Relaxed structures: Sn2SeS3

Biaxial strain was applied to a sheet of Sn2SeS3 in its plane. Positive strain is tensile. Only the atoms relaxed in the strained cells.

A sheet of Sn2SeS3, +0.75% biaxial strain in its plane, relaxed in PBE:
12
Lattice="7.5406 0 0 -3.7703 6.5304 0 0 0 16.2703" pbc="T T F"
Se 1.885 5.442 6.502
S 0.005 2.174 6.683
S 3.766 2.174 6.683
S -1.885 5.447 6.683
Sn 0 0 8.135
Sn 3.77 0 8.135
Sn -1.885 3.265 8.135
Sn 1.885 3.265 8.135
S 5.655 1.083 9.588
S 0.005 4.356 9.588
S 3.766 4.356 9.588
Se 1.885 1.088 9.769

A sheet of Sn2SeS3, +1.5% biaxial strain in its plane, relaxed in PBE:
12
Lattice="7.5968 0 0 -3.7984 6.579 0 0 0 16.2703" pbc="T T F"
Se 1.899 5.482 6.511
S 0.005 2.19 6.692
S 3.794 2.19 6.692
S -1.899 5.488 6.692
Sn 0 0 8.135
Sn 3.798 0 8.135
Sn -1.899 3.289 8.135
Sn 1.899 3.289 8.135
S 5.698 1.091 9.578
S 0.005 4.389 9.578
S 3.794 4.389 9.578
Se 1.899 1.096 9.759

A sheet of Sn2SeS3, +3% biaxial strain in its plane, relaxed in PBE:
12
Lattice="7.709 0 0 -3.8545 6.6762 0 0 0 16.2703" pbc="T T F"
Se 1.927 5.564 6.53
S 0.005 2.223 6.712
S 3.85 2.223 6.712
S -1.927 5.569 6.712
Sn 0 0 8.135
Sn 3.855 0 8.135
Sn -1.927 3.338 8.135
Sn 1.927 3.338 8.135
S 5.782 1.107 9.558
S 0.005 4.454 9.558
S 3.85 4.454 9.558
Se 1.927 1.113 9.741
